Computed properties of VTaGe2Si2 (C2)

VTaGe2Si2 was derived from TiTaGe2Si2 (C2; itself made from TiSi2 by substitution) by replacing Ti by V.

Structure relaxed by PBEsol in the program VASP. Relaxed separately: the machine-learned potential SevenNet-0 and PBE (GPAW).

Computing times, on virtual CPUs of a shared server
Method | k-points | One run
PBEsol (VASP) | 10×10×9 | not given
PBE (GPAW) | 10×10×9 | 4.8 min on 4 CPUs
rSCAN (GPAW) | 10×10×9 | 6.3 min on 6 CPUs
SevenNet-0 | n/a | under 1 s on 1 CPU
One run is the wall time to compute the 6-atom cell from scratch, at fixed geometry with those k-points, plus any analysis of its bands, orbitals and charges, which differs between methods.

The density of states is a broadened average over interpolated bands, and can be 20% or more from the value at the Fermi level itself.

The crystal is monoclinic (C2). Its primitive cell in JSON:
{"lattice_angstrom": [[2.372, -4.204, -0.0032], [2.372, 4.204, -0.0032], [-2.3776, 0.0, 4.3217]], "species": ["Si", "Si", "V", "Ge", "Ge", "Ta"], "fractional": [[0.8482, 0.1518, 0.0], [0.4087, 0.5913, 0.5], [0.4954, 0.5046, 0.0], [0.1587, 0.8413, 0.0], [0.0862, 0.9138, 0.5], [0.7528, 0.2472, 0.5]]}

At 0 K, SevenNet-0 finds no imaginary vibration in a supercell of 48 atoms.

Formation energy (eV/atom): PBEsol gives −0.349, SevenNet-0 gives −0.319, PBE gives −0.254
Volume per atom (Å³): PBEsol gives 14.35, SevenNet-0 gives 14.87, PBE gives 14.88
Bulk modulus (GPa): SevenNet-0 gives 161
Density of states at E_F (states/eV per atom): PBEsol gives 0.48, PBE gives 0.48

It has no band gap in PBEsol, and the states at the Fermi level are mainly V d and Ta d.